Relaxed structures: La3GaBr3

In La3GaBr3, a fraction x of the La atoms was replaced by Bi. Every composition used one cell of 7 atoms with 3 of these sites, and the atoms and the lattice relaxed.

La3GaBr3 (Pm-3m), relaxed in r2SCAN (VASP):
{"group": "Pm-3m", "cell": {"a": 6.136}, "sites": [["Br", "3d", 0, 0, 0.5], ["Ga", "1b", 0.5, 0.5, 0.5], ["La", "3c", 0, 0.5, 0.5]]}

La3GaBr3 (Pm-3m), relaxed in PBEsol (VASP):
{"group": "Pm-3m", "cell": {"a": 6.039}, "sites": [["Br", "3d", 0, 0, 0.5], ["Ga", "1b", 0.5, 0.5, 0.5], ["La", "3c", 0, 0.5, 0.5]]}

La2BiGaBr3 (P4/mmm), unstable to distortion according to a learned potential, relaxed in PBEsol (VASP):
{"group": "P4/mmm", "cell": {"a": 6.217, "c": 5.861}, "sites": [["Bi", "1c", 0.5, 0.5, 0], ["Br", "1b", 0, 0, 0.5], ["Br", "2f", 0, 0.5, 0], ["Ga", "1d", 0.5, 0.5, 0.5], ["La", "2e", 0, 0.5, 0.5]]}

La2BiGaBr3 (P4/mmm), unstable to distortion according to a learned potential, relaxed in PBE (CP2K):
{"group": "P4/mmm", "cell": {"a": 6.365, "c": 5.98}, "sites": [["Bi", "1c", 0.5, 0.5, 0], ["Br", "1b", 0, 0, 0.5], ["Br", "2f", 0, 0.5, 0], ["Ga", "1d", 0.5, 0.5, 0.5], ["La", "2e", 0, 0.5, 0.5]]}

LaBi2GaBr3 (P4/mmm), unstable to distortion according to a learned potential, relaxed in PBEsol (VASP):
{"group": "P4/mmm", "cell": {"a": 5.922, "c": 6.546}, "sites": [["Bi", "2e", 0, 0.5, 0.5], ["Br", "1b", 0, 0, 0.5], ["Br", "2f", 0, 0.5, 0], ["Ga", "1d", 0.5, 0.5, 0.5], ["La", "1c", 0.5, 0.5, 0]]}

LaBi2GaBr3 (P4/mmm), unstable to distortion according to a learned potential, relaxed in PBE (CP2K):
{"group": "P4/mmm", "cell": {"a": 6.043, "c": 6.764}, "sites": [["Bi", "2e", 0, 0.5, 0.5], ["Br", "1b", 0, 0, 0.5], ["Br", "2f", 0, 0.5, 0], ["Ga", "1d", 0.5, 0.5, 0.5], ["La", "1c", 0.5, 0.5, 0]]}

Bi3GaBr3 (Pm-3m), unstable to distortion according to a learned potential, relaxed in r2SCAN (VASP):
{"group": "Pm-3m", "cell": {"a": 6.1}, "sites": [["Bi", "3c", 0, 0.5, 0.5], ["Br", "3d", 0, 0, 0.5], ["Ga", "1b", 0.5, 0.5, 0.5]]}

Bi3GaBr3 (Pm-3m), unstable to distortion according to a learned potential, relaxed in PBEsol (VASP):
{"group": "Pm-3m", "cell": {"a": 6.033}, "sites": [["Bi", "3c", 0, 0.5, 0.5], ["Br", "3d", 0, 0, 0.5], ["Ga", "1b", 0.5, 0.5, 0.5]]}

Bi3GaBr3 (Pm-3m), unstable to distortion according to a learned potential, relaxed in PBE (CP2K):
{"group": "Pm-3m", "cell": {"a": 6.194}, "sites": [["Bi", "3c", 0, 0.5, 0.5], ["Br", "3d", 0, 0, 0.5], ["Ga", "1b", 0.5, 0.5, 0.5]]}
